In2HfO5 (Cmcm)

This crystal was derived from In2GeO5 (Cmcm) by replacing Ge by Hf.

We optimised the atoms and lattice with plane-wave r2SCAN, keeping the symmetry. We then ran the hybrid HSE06 on the result.

Computing times, on virtual CPUs of a shared AMD EPYC server
Method | k-points | One run
r2SCAN | 7×7×3 | 83 s on 1 CPU
r2SCAN+D3(BJ)-ATM | 7×7×3 | 61 s on 1 CPU
HSE06 | 4×4×2 | 62 s on 2 CPUs
DD-RSH-CAM+SOC | 4×4×2 | 9.3 min on 6 CPUs
One run is the wall time to compute the 16-atom cell from scratch, at fixed geometry with those k-points, plus any analysis of its bands, orbitals and charges, which differs between methods. One run of DD-RSH-CAM+SOC leaves out the run for its permittivity. Semilocal runs correct the energies, forces and stresses of HSE06 for a coarse k-mesh, and a single run's time leaves them out.

For the thermal conductivity, force constants were fitted to randomly displaced supercells, with k-meshes of their own, for the phonons' Boltzmann equation with three-phonon, four-phonon and isotope scattering. The crystal is perfect, ordered and at its 0 K volume, and conduction and scattering by electrons are left out. With r2SCAN or PBEsol, half of about 90 measured crystals came within a fifth and nine in ten within a factor of 2, not counting the softest and most anharmonic, for which no value is given. Heat that tunnels between modes is added, by Wigner's formula. A learned potential lacks long-range dipole forces, and is typically 10 to 25% from DFT. The HSE06 k-mesh is coarse, which can put its gap about 0.05 eV off.

data_In2HfO5
_symmetry_space_group_name_H-M 'Cmcm'
_symmetry_Int_Tables_number 63
_cell_length_a 3.955
_cell_length_b 10.759
_cell_length_c 10.741
_cell_angle_alpha 90
_cell_angle_beta 90
_cell_angle_gamma 90
loop_
_atom_site_label
_atom_site_fract_x
_atom_site_fract_y
_atom_site_fract_z
O1 0 0.7447 0.25
O2 0 0.0472 0.1192
O3 0 0.298 0.0818
Hf1 0 0.1796 0.25
In1 0 0.1376 0.5622

At 0 K, r2SCAN finds no imaginary vibration at the zone centre.

Property | Method and value
Band gap (eV) | r2SCAN gives 3.08, HSE06 gives 4.05
Formation energy (eV/atom) | r2SCAN gives −2.507
Volume per atom (Å³) | r2SCAN gives 14.28
Mean lattice thermal conductivity at 300 K (W/(m K)) | r2SCAN gives 7.48

In r2SCAN the gap is indirect; the valence edge is mainly O p; the conduction edge is mainly In s and O s. The hybrid DD-RSH-CAM+SOC in a DFT program disagrees on the band gap, giving 5.45 eV.